Relaxed structures: InGaPAs

In InGaPAs, one In atom in 8 (next to 3 As and 1 P) was replaced by Zn, Cd or Pb. All runs used one cell of 32 atoms, in which the atoms and the lattice relaxed.

Zn substituting for In (next to 3 As and 1 P) in InGaPAs (P3m1), 1 in 8, relaxed in PBEsol (VASP):
{"group": "P3m1", "cell": {"a": 8.03, "c": 13.463}, "sites": [["As", "1a", 0, 0, 0.3339], ["As", "1c", "2/3", "1/3", 0.0625], ["As", "3d", 0.003, 0.5015, 0.332], ["As", "3d", 0.1544, 0.3089, 0.0578], ["Ga", "1a", 0, 0, 0.5152], ["Ga", "1c", "2/3", "1/3", 0.7447], ["Ga", "3d", 0.0006, 0.5003, 0.5144], ["Ga", "3d", 0.1649, 0.3299, 0.7449], ["In", "1c", "2/3", "1/3", 0.2547], ["In", "3d", 0.0068, 0.5034, 0.9864], ["In", "3d", 0.1655, 0.3311, 0.2495], ["P", "1a", 0, 0, 0.8026], ["P", "1c", "2/3", "1/3", 0.5675], ["P", "3d", 0.0006, 0.5003, 0.7974], ["P", "3d", 0.1666, 0.3332, 0.5681], ["Zn", "1a", 0, 0, 0.9754]]}

Cd substituting for In (next to 3 As and 1 P) in InGaPAs (P3m1), 1 in 8, relaxed in PBEsol (VASP):
{"group": "P3m1", "cell": {"a": 8.06, "c": 13.556}, "sites": [["As", "1a", 0, 0, 0.3338], ["As", "1c", "2/3", "1/3", 0.0599], ["As", "3d", 0.1616, 0.3231, 0.064], ["As", "3d", 0.501, 0.002, 0.3333], ["Cd", "1a", 0, 0, 0.9726], ["Ga", "1a", 0, 0, 0.5147], ["Ga", "1c", "2/3", "1/3", 0.7451], ["Ga", "3d", 0.1663, 0.3326, 0.7416], ["Ga", "3d", 0.5004, 0.0008, 0.5141], ["In", "1c", "2/3", "1/3", 0.2516], ["In", "3d", 0.0069, 0.5035, 0.9858], ["In", "3d", 0.1673, 0.3347, 0.2546], ["P", "1a", 0, 0, 0.7906], ["P", "1c", "2/3", "1/3", 0.5689], ["P", "3d", 0.0013, 0.5007, 0.7973], ["P", "3d", 0.1673, 0.3346, 0.5662]]}

Pb substituting for In (next to 3 As and 1 P) in InGaPAs (P3m1), 1 in 8, relaxed in PBEsol (VASP):
{"group": "P3m1", "cell": {"a": 8.156, "c": 13.514}, "sites": [["As", "1a", 0, 0, 0.3318], ["As", "1c", "2/3", "1/3", 0.0621], ["As", "3d", 0.175, 0.3501, 0.0644], ["As", "3d", 0.5009, 0.0019, 0.3339], ["Ga", "1a", 0, 0, 0.5149], ["Ga", "1c", "2/3", "1/3", 0.741], ["Ga", "3d", 0.1672, 0.3344, 0.7409], ["Ga", "3d", 0.5003, 0.0005, 0.5159], ["In", "1c", "2/3", "1/3", 0.2567], ["In", "3d", 0.1678, 0.3355, 0.2592], ["In", "3d", 0.5025, 0.005, 0.9804], ["P", "1a", 0, 0, 0.7894], ["P", "1c", "2/3", "1/3", 0.5657], ["P", "3d", 0.1667, 0.3335, 0.565], ["P", "3d", 0.5001, 0.0003, 0.7929], ["Pb", "1a", 0, 0, 0.9883]]}
